Relaxed structures: TiWMoCo

A uniaxial stress strained TiWMoCo along [010]. Positive strain is tensile. Indices refer to the conventional cell of the ordered crystal (Imm2). The atoms and the rest of the lattice relaxed, so that the only stress is the imposed one.

TiWMoCo (Imm2), spin-polarized, relaxed in PBEsol:
{"group": "Imm2", "cell": {"a": 3.13, "b": 4.252, "c": 8.575}, "sites": [["Co", "2b", 0, 0.5, 0.4993], ["Mo", "2a", 0, 0, 0.2498], ["Ti", "2b", 0, 0.5, 0.9985], ["W", "2a", 0, 0, 0.7524]]}

TiWMoCo (Imm2), spin-polarized, relaxed in HSE06:
{"group": "Imm2", "cell": {"a": 3.13, "b": 4.296, "c": 8.846}, "sites": [["Co", "2b", 0, 0.5, 0.5001], ["Mo", "2a", 0, 0, 0.2449], ["Ti", "2b", 0, 0.5, 0.9979], ["W", "2a", 0, 0, 0.7571]]}

TiWMoCo (Imm2), -0.5% uniaxial strain along [010], spin-polarized, relaxed in PBEsol:
{"group": "Imm2", "cell": {"a": 3.142, "b": 4.231, "c": 8.57}, "sites": [["Co", "2b", 0, 0.5, 0.4992], ["Mo", "2a", 0, 0, 0.2502], ["Ti", "2b", 0, 0.5, 0.9985], ["W", "2a", 0, 0, 0.752]]}

TiWMoCo (Imm2), -0.5% uniaxial strain along [010], spin-polarized, relaxed in HSE06 (doubtful):
{"group": "Imm2", "cell": {"a": 3.135, "b": 4.274, "c": 8.86}, "sites": [["Co", "2b", 0, 0.5, 0.5002], ["Mo", "2a", 0, 0, 0.245], ["Ti", "2b", 0, 0.5, 0.9979], ["W", "2a", 0, 0, 0.757]]}

TiWMoCo (Imm2), +0.5% uniaxial strain along [010], spin-polarized, relaxed in PBEsol:
{"group": "Imm2", "cell": {"a": 3.12, "b": 4.274, "c": 8.573}, "sites": [["Co", "2b", 0, 0.5, 0.4993], ["Mo", "2a", 0, 0, 0.2495], ["Ti", "2b", 0, 0.5, 0.9984], ["W", "2a", 0, 0, 0.7528]]}

TiWMoCo (Imm2), +0.5% uniaxial strain along [010], spin-polarized, relaxed in HSE06:
{"group": "Imm2", "cell": {"a": 3.123, "b": 4.317, "c": 8.837}, "sites": [["Co", "2b", 0, 0.5, 0.5001], ["Mo", "2a", 0, 0, 0.2448], ["Ti", "2b", 0, 0.5, 0.9978], ["W", "2a", 0, 0, 0.7572]]}

TiWMoCo (Imm2), +1% uniaxial strain along [010], spin-polarized, relaxed in PBEsol:
{"group": "Imm2", "cell": {"a": 3.111, "b": 4.295, "c": 8.57}, "sites": [["Co", "2b", 0, 0.5, 0.4993], ["Mo", "2a", 0, 0, 0.2492], ["Ti", "2b", 0, 0.5, 0.9984], ["W", "2a", 0, 0, 0.7531]]}

TiWMoCo (Imm2), +1% uniaxial strain along [010], spin-polarized, relaxed in HSE06:
{"group": "Imm2", "cell": {"a": 3.117, "b": 4.338, "c": 8.828}, "sites": [["Co", "2b", 0, 0.5, 0.5001], ["Mo", "2a", 0, 0, 0.2448], ["Ti", "2b", 0, 0.5, 0.9978], ["W", "2a", 0, 0, 0.7573]]}

TiWMoCo (Imm2), +1% uniaxial strain along [010], other dimensions held, spin-polarized, relaxed in PBEsol:
{"group": "Imm2", "cell": {"a": 3.13, "b": 4.295, "c": 8.575}, "sites": [["Co", "2b", 0, 0.5, 0.4993], ["Mo", "2a", 0, 0, 0.2492], ["Ti", "2b", 0, 0.5, 0.9984], ["W", "2a", 0, 0, 0.753]]}

TiWMoCo (Imm2), +1% uniaxial strain along [010], other dimensions held, spin-polarized, relaxed in HSE06:
{"group": "Imm2", "cell": {"a": 3.13, "b": 4.338, "c": 8.846}, "sites": [["Co", "2b", 0, 0.5, 0.5001], ["Mo", "2a", 0, 0, 0.2448], ["Ti", "2b", 0, 0.5, 0.9978], ["W", "2a", 0, 0, 0.7573]]}
